Relaxed structures: CdHgZn3S5

Films of CdHgZn3S5 with (11-20) faces were cut to different thicknesses. Each has the bulk's composition, and bare surfaces. Indices refer to the conventional cell of the ordered crystal (R3m). The in-plane lattice was held at the bulk's, and all atoms relaxed.

The (11-20) surface of CdHgZn3S5 (R3m), 3.9 Å film, relaxed in PBEsol (VASP):
20
Lattice="16.3779 0 0 -0.9336 6.7082 0 0 0 14.9551" pbc="T T F"
S 1.676 3.518 6.135
S 8.723 0.182 6.219
S 5.425 1.971 6.447
S 11.916 2.808 6.442
S 14.732 5.284 6.514
Zn 6.663 0.211 7.133
Zn -0.38 3.495 7.054
Hg 3.089 1.763 7.23
Cd 9.626 2.271 7.151
Zn 12.669 4.772 7.251
Zn 13.135 1.417 7.704
Hg 2.623 5.118 7.725
Zn 6.196 3.565 7.822
Cd 9.159 5.625 7.804
Zn 0.087 0.141 7.901
S 15.199 1.93 8.441
S 4.958 5.325 8.508
S 11.449 6.163 8.513
S 8.256 3.536 8.736
S 2.143 0.163 8.82

The (11-20) surface of CdHgZn3S5 (R3m), 5.9 Å film, relaxed in PBEsol (VASP):
30
Lattice="16.3779 0 0 -0.9336 6.7082 0 0 0 16.9103" pbc="T T F"
S 1.699 3.835 6.188
S 7.884 6.602 6.263
S 5.572 1.96 6.441
S 12.082 2.697 6.443
S 14.706 5.497 6.499
Cd 9.726 2.117 6.734
Hg 3.15 1.946 6.761
Zn -0.419 3.659 6.915
Zn 6.682 0.07 6.951
Zn 12.632 4.802 6.997
S 2.119 0.357 8.455
Zn 12.876 1.81 8.455
S 15.228 2.1 8.455
Zn 6.068 3.034 8.455
S 8.389 3.35 8.455
Hg 2.383 4.837 8.455
S 4.989 5.191 8.455
Cd 8.875 5.805 8.455
S 11.444 6.16 8.455
Zn 15.263 6.638 8.455
Zn 12.632 4.802 9.914
Zn 6.682 0.07 9.959
Zn -0.419 3.659 9.995
Hg 3.15 1.946 10.149
Cd 9.726 2.117 10.177
S 14.706 5.497 10.411
S 5.572 1.96 10.469
S 12.082 2.697 10.467
S 7.884 6.602 10.647
S 1.699 3.835 10.722

The (11-20) surface of CdHgZn3S5 (R3m), 7.8 Å film, relaxed in PBEsol (VASP):
40
Lattice="16.3779 0 0 -0.9336 6.7082 0 0 0 18.8654" pbc="T T F"
S 1.67 3.678 6.053
S 8.811 0.002 6.173
S 5.547 1.968 6.468
S 12.066 2.75 6.453
S 14.75 5.445 6.553
Cd 9.723 2.176 6.843
Hg 3.133 1.883 6.911
Zn 6.733 0.134 7.032
Zn -0.379 3.611 6.99
Zn 12.688 4.795 7.15
Hg 2.509 4.936 8.046
Cd 8.976 5.82 8.227
Zn 12.898 1.777 8.363
Zn 6.05 3.113 8.395
Zn 15.334 6.655 8.409
S 15.227 2.068 8.489
S 8.368 3.411 8.512
S 5.017 5.253 8.486
S 11.491 6.162 8.535
S 2.176 0.326 8.594
S 11.958 2.808 10.33
S 1.71 3.68 10.272
S 8.835 0.057 10.353
S 5.484 1.899 10.38
S 14.761 5.422 10.376
Zn 15.801 3.301 10.456
Zn 12.431 5.131 10.502
Zn 5.584 6.467 10.47
Cd 9.442 2.465 10.639
Hg 2.975 1.582 10.819
Zn 13.155 1.441 11.715
Zn 6.266 3.488 11.833
Zn 0.088 0.257 11.875
Hg 2.666 5.237 11.955
Cd 9.256 5.53 12.022
S 15.217 2.091 12.312
S 5.08 5.322 12.398
S 11.599 6.104 12.412
S 8.344 3.356 12.692
S 2.137 0.324 12.812
